Relaxed structures: ZnGeN2

One point defect at a time was put into ZnGeN2: N vacancy (next to 1 Ge and 3 Zn); N interstitial. The perfect cell has 28 atoms. Its lattice was held, and the atoms relaxed.

A neutral N vacancy (next to 1 Ge and 3 Zn) in ZnGeN2 (R3m), 28-atom cell, relaxed in PBEsol (VASP):
{"group": "R3", "cell": {"a": 8.422, "c": 15.757}, "sites": [["Ge", "3a", 0, 0, 0.8051], ["Ge", "9b", 0.0507, 0.2396, 0.4573], ["Ge", "9b", 0.1411, 0.7142, 0.7903], ["N", "3a", 0, 0, 0.414], ["N", "9b", 0.0475, 0.2369, 0.0794], ["N", "9b", 0.0541, 0.2439, 0.5714], ["N", "9b", 0.1413, 0.7169, 0.9046], ["N", "9b", 0.1424, 0.7144, 0.4133], ["Zn", "3a", 0, 0, 0.281], ["Zn", "9b", 0.0479, 0.2381, 0.9492], ["Zn", "9b", 0.1478, 0.719, 0.2825]]}

A neutral N interstitial in ZnGeN2 (R3m), 28-atom cell, spin-polarized, relaxed in PBEsol (VASP):
29
Lattice="1.5916 -4.5945 5.2523 3.1832 3.6756 5.2523 -4.7747 0.9189 5.2523" pbc="T T T"
N 0.077 -1.784 3.286
N -1.659 0.802 3.26
N 1.629 0.763 3.257
Zn -1.663 0.918 5.302
Zn 1.579 0.851 5.315
Zn 3.151 3.61 5.336
Zn -0.003 -1.884 5.359
N -0.069 -0.01 5.935
N 1.573 -2.819 6.044
N -3.198 -0.074 5.991
N 1.644 2.64 6.113
Ge -0.108 0.109 7.72
Ge 1.591 -2.995 7.829
Ge -1.586 -2.802 7.805
Ge -3.14 -0.056 7.782
Ge 3.222 0.137 7.751
Ge -1.695 2.795 7.847
Ge 1.563 2.689 7.885
N 1.548 -0.303 8.426
N -1.566 -0.972 8.488
N -0.111 1.89 8.495
N 1.863 -1.578 8.898
Zn 0.035 1.766 10.543
Zn -1.626 -0.953 10.592
Zn 1.606 -1.072 10.777
N -1.573 0.889 11.223
N -0.075 -1.874 11.316
N 1.599 0.831 11.267
N -0.039 0.044 13.766
